Orthorhombic MnCoIr from first principles

This crystal was built from NbCo2 (Fd-3m) by replacing Nb by W, then replacing 50% of the Co by Ir in an ordered pattern, then replacing W by Mn.

The geometry is from PBEsol (420 eV cutoff) under symmetry constraints. Single-point runs followed with r2SCAN. Values from the machine-learned potential SevenNet-l3i5 follow a separate relaxation.

Computing times, on virtual CPUs of a shared Intel Xeon (Granite Rapids) server
Method | k-points | One run
PBEsol | 10×10×10 | 2 min on 4 CPUs
r2SCAN | 10×10×10 | 2.4 min on 4 CPUs
SevenNet-l3i5 | n/a | under 1 s on 1 CPU
One run is the wall time to compute the 6-atom cell from scratch, at fixed geometry with those k-points, plus any analysis of its bands, orbitals and charges, which differs between methods.

A machine-learned potential finds that this structure, once disturbed, distorts and gains at least 171 meV per atom. The formation energy's elemental references include antiferromagnetic fcc Mn. The density of states is a broadened average over interpolated bands, and can be 20% or more from the value at the Fermi level itself. Bulk MnCoIr was computed with parallel spins. At its relaxed geometry under PBEsol, the lower of two antiparallel starts ends about 15 meV per magnetic atom lower, so the moment, gap and stability given are not the ground state's.

The crystal is orthorhombic (Imma). Its primitive cell in extended XYZ format, in Å:
6
Lattice="0 3.5963 3.5963 3.4264 0.1627 3.4336 3.4264 3.4336 0.1627" pbc="T T T"
Ir 4.283 4.495 4.495
Ir 4.283 2.697 2.697
Co 2.57 4.414 2.779
Co 2.57 2.779 4.414
Mn 0.028 3.596 3.596
Mn 1.686 1.798 1.798

At 0 K, SevenNet-l3i5 finds it unstable, with imaginary vibration at the zone centre (down to 83i cm⁻¹). In PBEsol it is unstable against its elements.

Formation energy (eV/atom): PBEsol gives 0.215, SevenNet-l3i5 gives 0.216
Spin moment per atom (μB): PBEsol gives 1.75, r2SCAN gives 2.08
Volume per atom (Å³): PBEsol gives 13.44, SevenNet-l3i5 gives 13.75
Bulk modulus (GPa): SevenNet-l3i5 gives 160
Density of states at E_F (states/eV per atom): PBEsol gives 1.22, r2SCAN gives 0.81

It has no band gap in PBEsol, and the states at the Fermi level are mainly Co d and Ir d.